Sn4PtS10 (C2/m)

The starting structure is that of SnS2 (P-3m1), with 1/5 of the Sn replaced by Pt in one ordered arrangement.

Method
VASP relaxed the cell in r2SCAN+D3(BJ), with PBE PAW potentials (S, Sn_d, Pt), a 450 eV cutoff, Gaussian smearing of 0.02 eV. That geometry also served for the hybrid HSE06+D3(BJ) (VASP). A copy was also relaxed with rev-vdW-DF2 (VASP).

Computing times, on virtual CPUs of a shared Intel Xeon server
Method | k-points | One run
r2SCAN+D3(BJ) (VASP) | 7×5×7 | 3.4 min on 16 CPUs
rev-vdW-DF2 (VASP) | 7×5×7 | 4.1 min on 8 CPUs
HSE06+D3(BJ) (VASP) | 4×3×4 | 62 min on 16 CPUs
One run is the wall time to compute the 15-atom cell from scratch, at fixed geometry with those k-points, plus any analysis of its bands, orbitals and charges, which differs between methods.

Spin-orbit coupling is left out of the properties listed below, though the crystal holds Pt. The formation energy's elemental references include the S8 molecule.

Structure
The crystal is monoclinic (C2/m). Its primitive cell in extended XYZ format, in Å:
15
Lattice="0 3.6368 0 -0.0214 0 5.8371 15.6908 -1.8184 -0.0576" pbc="T T T"
S 10.462 1.818 4.335
S 11.558 0 1.423
S 7.303 0 4.348
S 8.366 1.818 1.432
S 4.111 1.818 4.357
S 5.208 0 1.445
S 0.884 0 4.552
S 1.938 1.818 1.401
S 13.732 0 4.379
S 14.785 1.818 1.228
Sn 12.571 1.818 5.763
Sn 9.436 0 -0.017
Sn 6.233 1.818 5.796
Sn 3.098 0 0.016
Pt 0 1.818 0

Properties
Method | Band gap (eV) | Formation energy (eV/atom) | Volume per atom (Å³) | Harmonic-mean electron mass (m_e)
r2SCAN+D3(BJ) | 1.68 | −0.575 | 22.21 | n/a
HSE06+D3(BJ) | 2.17 | n/a | n/a | n/a
rev-vdW-DF2 | 1.12 | −0.518 | 22.22 | 0.511

In r2SCAN+D3(BJ) the gap is indirect; the valence edge is mainly S p; the conduction edge is mainly Sn s and S p.

Stability
At 0 K, the machine-learned potential SevenNet-0+D3(BJ) finds no imaginary vibration in a supercell of 60 atoms.